Tetragonal CoNi2Cu2Al5 from first principles

The starting structure is that of NiAl (Pm-3m), with 2/5 of the Ni replaced by Cu and 1/5 of the Ni replaced by Co in one ordered arrangement.

How was it computed?
r2SCAN: meta-GGA DFT (our DFT code), gave the structure
HSE06: hybrid DFT (our DFT code), relaxed for itself
PBEsol: plane-wave DFT (our DFT code), relaxed for itself

Computing times, on virtual CPUs of a shared AMD EPYC server
Method | k-points | One run
r2SCAN (our DFT code) | 11×11×2 | 2 min on 1 CPU
PBEsol (our DFT code) | 11×11×2 | 60 s on 1 CPU
MS1 (VASP) | 11×11×2 | not given
r2SCAN (our DFT code, second run) | 11×11×2 | 72 s on 1 CPU
HSE06 (our DFT code) | 10×10×2 | 1.7 min on 8 CPUs
One run is the wall time to compute the 10-atom cell from scratch, at fixed geometry with those k-points, plus any analysis of its bands, orbitals and charges, which differs between methods.

r2SCAN: This metal's shear constants change too much with the k-mesh or smearing to give. r2SCAN tends to overstate a metal's moments. HSE06 tends to make a metal's bands too wide and its moments too large, so a GGA is often nearer to measurement. Bulk CoNi2Cu2Al5 was computed with parallel spins. At its relaxed geometry under PBEsol, one antiparallel start ends within 15 meV per magnetic atom, so the true order is left open. That test may not hold for r2SCAN, which finds much larger moments.

Where are the atoms?
Tetragonal, P4mm (No. 99), with a = 2.914 Å, c = 14.296 Å
Al 1b (1/2, 1/2, 0.0995), 1b (1/2, 1/2, 0.3098), 1b (1/2, 1/2, 0.5033), 1b (1/2, 1/2, 0.6991), 1b (1/2, 1/2, 0.8885)
Co 1a (0, 0, 0.7963)
Ni 1a (0, 0, 0.4043), 1a (0, 0, 0.5999)
Cu 1a (0, 0, 0.9953), 1a (0, 0, 0.2040)

What does the calculation predict?
Property | r2SCAN | HSE06 | PBEsol
Formation energy (eV/atom) | −0.477 | −0.494 | −0.477
Spin moment per atom (μB) | 0.08 | 0.12 | 0.04
Volume per atom (Å³) | 12.14 | 12.32 | 12.08
Bulk modulus (GPa) | 158 | 144 | 157

It has no band gap in r2SCAN. It has none in HSE06 either. r2SCAN-L in the program VASP has no result, as it failed a test of convergence. The force field EAM has no result, as it relaxes the crystal to another structure.

What is known of its stability?
At 0 K, PBEsol finds no imaginary vibration at the zone centre.